Relaxed structures: HfTa2C3

Films of HfTa2C3 with (110) faces were cut to different thicknesses. Each has the bulk's composition, and bare surfaces. Indices refer to the conventional cell of the ordered crystal (I4/mmm). On the cubic axes of the simpler crystal in which Hf and Ta aren't told apart, (110) is of the type {100}. The in-plane lattice was held at the bulk's, and all atoms relaxed.

The (110) surface of HfTa2C3 (I4/mmm), 4.5 Å film, relaxed in PBEsol (Quantum ESPRESSO):
12
Lattice="4.4934 0 0 -2.2467 6.7242 0 0 0 15.2472" pbc="T T F"
Hf 0 0 6.511
C 2.247 0 6.463
C 0 2.273 6.477
C 2.247 4.451 6.477
Ta 2.247 2.234 6.631
Ta 0 4.49 6.631
Ta 0 2.234 8.616
Ta 2.247 4.49 8.616
Hf 2.247 0 8.736
C 0 0 8.784
C 2.247 2.273 8.77
C 0 4.451 8.77

The (110) surface of HfTa2C3 (I4/mmm), 6.7 Å film, relaxed in PBEsol (Quantum ESPRESSO):
18
Lattice="4.4934 0 0 -2.2467 6.7242 0 0 0 17.4944" pbc="T T F"
C 2.247 0 6.438
Hf 0 0 6.521
C 0 2.282 6.474
C 2.247 4.442 6.474
Ta 2.247 2.252 6.675
Ta 0 4.472 6.675
C 0 0 8.747
Hf 2.247 0 8.747
Ta 0 2.188 8.747
C 2.247 2.273 8.747
C 0 4.451 8.747
Ta 2.247 4.536 8.747
Ta 2.247 2.252 10.82
Ta 0 4.472 10.82
Hf 0 0 10.974
C 0 2.282 11.021
C 2.247 4.442 11.021
C 2.247 0 11.057

The (110) surface of HfTa2C3 (I4/mmm), 9.0 Å film, relaxed in PBEsol (Quantum ESPRESSO):
24
Lattice="4.4934 0 0 -2.2467 6.7242 0 0 0 19.7417" pbc="T T F"
C 2.247 0 6.44
Hf 0 0 6.513
C 0 2.281 6.502
C 2.247 4.443 6.502
Ta 2.247 2.259 6.671
Ta 0 4.465 6.671
C 0 0 8.693
C 2.247 2.272 8.721
C 0 4.452 8.721
Hf 2.247 0 8.771
Ta 0 2.204 8.812
Ta 2.247 4.52 8.812
Ta 2.247 2.204 10.93
Ta 0 4.52 10.93
Hf 0 0 10.971
C 2.247 0 11.048
C 0 2.272 11.02
C 2.247 4.452 11.02
Ta 0 2.259 13.071
Ta 2.247 4.465 13.071
Hf 2.247 0 13.228
C 2.247 2.281 13.24
C 0 4.443 13.24
C 0 0 13.302
